Relaxed structures: PbSi3CGe3

In PbSi3CGe3, every Pb atom was replaced by Zr or Hf. Each began in the structure of PbSi3CGe3, and the atoms and the lattice relaxed within its symmetry.

PbSi3CGe3 (Pmm2), relaxed in LDA (VASP):
{"group": "Pmm2", "cell": {"a": 3.874, "b": 7.591, "c": 5.455}, "sites": [["C", "1d", 0.5, 0.5, 0.312], ["Ge", "1c", 0.5, 0, 0.2368], ["Ge", "2g", 0, 0.2481, 0.7268], ["Pb", "1b", 0, 0.5, 0.0633], ["Si", "1a", 0, 0, 0.9778], ["Si", "2h", 0.5, 0.2826, 0.4783]]}

PbSi3CGe3 (Pmm2), relaxed in LAK (VASP):
{"group": "Pmm2", "cell": {"a": 3.947, "b": 7.725, "c": 5.579}, "sites": [["C", "1d", 0.5, 0.5, 0.3168], ["Ge", "1c", 0.5, 0, 0.2326], ["Ge", "2g", 0, 0.2464, 0.7263], ["Pb", "1b", 0, 0.5, 0.0621], ["Si", "1a", 0, 0, 0.9762], ["Si", "2h", 0.5, 0.2833, 0.4798]]}

PbSi3CGe3 (Pmm2), relaxed in HSEsol (our DFT code):
{"group": "Pmm2", "cell": {"a": 3.854, "b": 7.565, "c": 5.436}, "sites": [["C", "1d", 0.5, 0.5, 0.3076], ["Ge", "1c", 0.5, 0, 0.2365], ["Ge", "2g", 0, 0.2494, 0.7286], ["Pb", "1b", 0, 0.5, 0.0638], ["Si", "1a", 0, 0, 0.9774], ["Si", "2h", 0.5, 0.2822, 0.4787]]}

ZrSi3CGe3 (Pmm2), unstable to distortion according to a learned potential, relaxed in r2SCAN (our DFT code):
{"group": "Pmm2", "cell": {"a": 3.885, "b": 7.178, "c": 5.626}, "sites": [["C", "1d", 0.5, 0.5, 0.294], ["Ge", "1c", 0.5, 0, 0.2264], ["Ge", "2g", 0, 0.2729, 0.7259], ["Si", "1a", 0, 0, 0.9755], ["Si", "2h", 0.5, 0.2782, 0.4735], ["Zr", "1b", 0, 0.5, 0.1054]]}

ZrSi3CGe3 (Pmm2), unstable to distortion according to a learned potential, relaxed in LDA (VASP):
{"group": "Pmm2", "cell": {"a": 3.852, "b": 7.026, "c": 5.665}, "sites": [["C", "1d", 0.5, 0.5, 0.2933], ["Ge", "1c", 0.5, 0, 0.2253], ["Ge", "2g", 0, 0.2797, 0.7252], ["Si", "1a", 0, 0, 0.9769], ["Si", "2h", 0.5, 0.2772, 0.4718], ["Zr", "1b", 0, 0.5, 0.1106]]}

ZrSi3CGe3 (Pmm2), unstable to distortion according to a learned potential, relaxed in mBEEF (VASP):
{"group": "Pmm2", "cell": {"a": 3.857, "b": 7.071, "c": 5.655}, "sites": [["C", "1d", 0.5, 0.5, 0.297], ["Ge", "1c", 0.5, 0, 0.2223], ["Ge", "2g", 0, 0.2744, 0.7237], ["Si", "1a", 0, 0, 0.9758], ["Si", "2h", 0.5, 0.2766, 0.4752], ["Zr", "1b", 0, 0.5, 0.1071]]}

ZrSi3CGe3 (Pmm2), unstable to distortion according to a learned potential, relaxed in HSE06 (our DFT code):
{"group": "Pmm2", "cell": {"a": 3.885, "b": 7.195, "c": 5.616}, "sites": [["C", "1d", 0.5, 0.5, 0.2926], ["Ge", "1c", 0.5, 0, 0.2268], ["Ge", "2g", 0, 0.2733, 0.7266], ["Si", "1a", 0, 0, 0.9745], ["Si", "2h", 0.5, 0.279, 0.4736], ["Zr", "1b", 0, 0.5, 0.1058]]}

ZrSi3CGe3 (Pmm2), unstable to distortion according to a learned potential, relaxed in HSEsol (our DFT code):
{"group": "Pmm2", "cell": {"a": 3.86, "b": 7.13, "c": 5.593}, "sites": [["C", "1d", 0.5, 0.5, 0.2926], ["Ge", "1c", 0.5, 0, 0.2269], ["Ge", "2g", 0, 0.2739, 0.7262], ["Si", "1a", 0, 0, 0.9753], ["Si", "2h", 0.5, 0.2784, 0.4736], ["Zr", "1b", 0, 0.5, 0.1057]]}

HfSi3CGe3 (Pmm2), relaxed in r2SCAN (our DFT code):
{"group": "Pmm2", "cell": {"a": 3.875, "b": 7.306, "c": 5.518}, "sites": [["C", "1d", 0.5, 0.5, 0.289], ["Ge", "1c", 0.5, 0, 0.2286], ["Ge", "2g", 0, 0.2708, 0.7305], ["Hf", "1b", 0, 0.5, 0.1023], ["Si", "1a", 0, 0, 0.9731], ["Si", "2h", 0.5, 0.2804, 0.473]]}

HfSi3CGe3 (Pmm2), relaxed in LDA (VASP):
{"group": "Pmm2", "cell": {"a": 3.852, "b": 7.157, "c": 5.539}, "sites": [["C", "1d", 0.5, 0.5, 0.2877], ["Ge", "1c", 0.5, 0, 0.2281], ["Ge", "2g", 0, 0.2784, 0.7292], ["Hf", "1b", 0, 0.5, 0.1095], ["Si", "1a", 0, 0, 0.9749], ["Si", "2h", 0.5, 0.2797, 0.4707]]}

HfSi3CGe3 (Pmm2), relaxed in mBEEF (VASP):
{"group": "Pmm2", "cell": {"a": 3.843, "b": 7.285, "c": 5.504}, "sites": [["C", "1d", 0.5, 0.5, 0.2878], ["Ge", "1c", 0.5, 0, 0.2293], ["Ge", "2g", 0, 0.2727, 0.7318], ["Hf", "1b", 0, 0.5, 0.1023], ["Si", "1a", 0, 0, 0.9709], ["Si", "2h", 0.5, 0.2808, 0.473]]}

HfSi3CGe3 (Pmm2), relaxed in LAK (VASP):
{"group": "Pmm2", "cell": {"a": 3.919, "b": 7.452, "c": 5.545}, "sites": [["C", "1d", 0.5, 0.5, 0.2887], ["Ge", "1c", 0.5, 0, 0.2275], ["Ge", "2g", 0, 0.2692, 0.7324], ["Hf", "1b", 0, 0.5, 0.1035], ["Si", "1a", 0, 0, 0.9704], ["Si", "2h", 0.5, 0.2824, 0.4725]]}

HfSi3CGe3 (Pmm2), relaxed in HSE06 (our DFT code):
{"group": "Pmm2", "cell": {"a": 3.879, "b": 7.313, "c": 5.528}, "sites": [["C", "1d", 0.5, 0.5, 0.2892], ["Ge", "1c", 0.5, 0, 0.2282], ["Ge", "2g", 0, 0.2708, 0.7302], ["Hf", "1b", 0, 0.5, 0.1031], ["Si", "1a", 0, 0, 0.9724], ["Si", "2h", 0.5, 0.2806, 0.4733]]}

HfSi3CGe3 (Pmm2), relaxed in HSEsol (our DFT code):
{"group": "Pmm2", "cell": {"a": 3.854, "b": 7.25, "c": 5.499}, "sites": [["C", "1d", 0.5, 0.5, 0.2889], ["Ge", "1c", 0.5, 0, 0.2286], ["Ge", "2g", 0, 0.2714, 0.7299], ["Hf", "1b", 0, 0.5, 0.103], ["Si", "1a", 0, 0, 0.9732], ["Si", "2h", 0.5, 0.2801, 0.4732]]}
